Computed properties of CdHg4S4Se (R3m)

CdHg4S4Se was derived from CdZn4S4Se (R3m; itself made from ZnS by substitution) by replacing Zn by Hg.

The geometry is from r2SCAN (our DFT code, 500 eV cutoff) under symmetry constraints. Single-point runs followed with the hybrid HSE06 (VASP). Values from PBEsol (our DFT code) and the machine-learned potential PET-MAD-S 1.6 follow a separate relaxation.

Computing times, on virtual CPUs of a shared AMD EPYC server
Method | k-points | One run
r2SCAN (our DFT code) | 7×7×7 | 3.8 min on 1 CPU
PBEsol (our DFT code) | 7×7×7 | 1.7 min on 1 CPU
r2SCAN+rVV10 (VASP) | 7×7×7 | not given
HSE06 (VASP) | 4×4×4 | not given
B3PW91 (VASP) | 4×4×4 | not given
PET-MAD-S 1.6 | n/a | under 1 s on 1 CPU
One run is the wall time to compute the 10-atom cell from scratch, at fixed geometry with those k-points, plus any analysis of its bands, orbitals and charges, which differs between methods.

Spin-orbit coupling is left out of the properties listed below, though the crystal holds Hg. The formation energy's elemental references include the S8 molecule.

Property | r2SCAN | HSE06 | PBEsol | PET-MAD-S 1.6
Band gap (eV) | 0.00 | 0.55 | 0.00 | n/a
Formation energy (eV/atom) | −0.335 | n/a | −0.273 | −0.336
Volume per atom (Å³) | 26.59 | n/a | 25.89 | 26.68
Bulk modulus (GPa) | n/a | n/a | n/a | 53
Highest TO phonon at Γ (cm⁻¹) | 283 | n/a | 283 | 277

It has no band gap in r2SCAN.

At 0 K, r2SCAN finds no imaginary vibration at the zone centre.

The crystal is trigonal (R3m). Its primitive cell in POSCAR format:
CdHg4S4Se
1.0
-2.1118 3.6577 0
2.1118 3.6577 0
-2.1118 -1.2192 -17.2133
S Hg Se Cd
4 4 1 1
Direct
0.9155 0.1691 0.2536
0.5163 0.9673 0.451
0.7838 0.4324 0.6486
0.0513 0.8974 0.8461
0.2649 0.4703 0.2054
0.8656 0.2687 0.4031
0.4665 0.0671 0.6006
0.734 0.5319 0.7979
0.3167 0.3666 0.0498
0.0021 0.9959 0.9938

Cd has 1 S at 2.54 and 3 Se at 2.62 Å.